Relaxed structures: Ta2Al

Hydrostatic pressure was applied to Ta2Al. The atoms and the lattice relaxed at each pressure.

Ta2Al (P42/mnm), at 2.5 GPa, relaxed in r2SCAN (VASP):
{"group": "P4_2/mnm", "cell": {"a": 9.862, "c": 5.173}, "sites": [["Al", "2a", 0, 0, 0], ["Al", "8i", 0.0663, 0.738, 0], ["Ta", "4f", 0.1021, 0.8979, 0.5], ["Ta", "8i", 0.0357, 0.6293, 0.5], ["Ta", "8j", 0.1816, 0.1816, 0.2517]]}

Ta2Al (P42/mnm), at 2.5 GPa, relaxed in PBEsol (Quantum ESPRESSO):
{"group": "P4_2/mnm", "cell": {"a": 9.798, "c": 5.139}, "sites": [["Al", "2a", 0, 0, 0], ["Al", "8i", 0.0663, 0.7377, 0], ["Ta", "4f", 0.1026, 0.8974, 0.5], ["Ta", "8i", 0.0357, 0.6293, 0.5], ["Ta", "8j", 0.1817, 0.1817, 0.2518]]}

Ta2Al (P42/mnm), at 5 GPa, relaxed in r2SCAN (VASP):
{"group": "P4_2/mnm", "cell": {"a": 9.822, "c": 5.15}, "sites": [["Al", "2a", 0, 0, 0], ["Al", "8i", 0.0664, 0.7382, 0], ["Ta", "4f", 0.1022, 0.8978, 0.5], ["Ta", "8i", 0.0357, 0.6292, 0.5], ["Ta", "8j", 0.1816, 0.1816, 0.2517]]}

Ta2Al (P42/mnm), at 5 GPa, relaxed in PBEsol (Quantum ESPRESSO):
{"group": "P4_2/mnm", "cell": {"a": 9.758, "c": 5.117}, "sites": [["Al", "2a", 0, 0, 0], ["Al", "8i", 0.0664, 0.7379, 0], ["Ta", "4f", 0.1027, 0.8973, 0.5], ["Ta", "8i", 0.0357, 0.6292, 0.5], ["Ta", "8j", 0.1817, 0.1817, 0.2518]]}

Ta2Al (P42/mnm), at 7.5 GPa, relaxed in r2SCAN (VASP):
{"group": "P4_2/mnm", "cell": {"a": 9.783, "c": 5.128}, "sites": [["Al", "2a", 0, 0, 0], ["Al", "8i", 0.0664, 0.7384, 0], ["Ta", "4f", 0.1023, 0.8977, 0.5], ["Ta", "8i", 0.0358, 0.6292, 0.5], ["Ta", "8j", 0.1816, 0.1816, 0.2517]]}

Ta2Al (P42/mnm), at 7.5 GPa, relaxed in PBEsol (Quantum ESPRESSO):
{"group": "P4_2/mnm", "cell": {"a": 9.72, "c": 5.096}, "sites": [["Al", "2a", 0, 0, 0], ["Al", "8i", 0.0664, 0.7382, 0], ["Ta", "4f", 0.1027, 0.8973, 0.5], ["Ta", "8i", 0.0357, 0.6292, 0.5], ["Ta", "8j", 0.1817, 0.1817, 0.2518]]}

Ta2Al (P42/mnm), at 10 GPa, relaxed in r2SCAN (VASP):
{"group": "P4_2/mnm", "cell": {"a": 9.747, "c": 5.108}, "sites": [["Al", "2a", 0, 0, 0], ["Al", "8i", 0.0665, 0.7386, 0], ["Ta", "4f", 0.1024, 0.8976, 0.5], ["Ta", "8i", 0.0358, 0.6292, 0.5], ["Ta", "8j", 0.1816, 0.1816, 0.2517]]}

Ta2Al (P42/mnm), at 10 GPa, relaxed in PBEsol (Quantum ESPRESSO):
{"group": "P4_2/mnm", "cell": {"a": 9.684, "c": 5.077}, "sites": [["Al", "2a", 0, 0, 0], ["Al", "8i", 0.0665, 0.7384, 0], ["Ta", "4f", 0.1028, 0.8972, 0.5], ["Ta", "8i", 0.0357, 0.6292, 0.5], ["Ta", "8j", 0.1816, 0.1816, 0.2518]]}
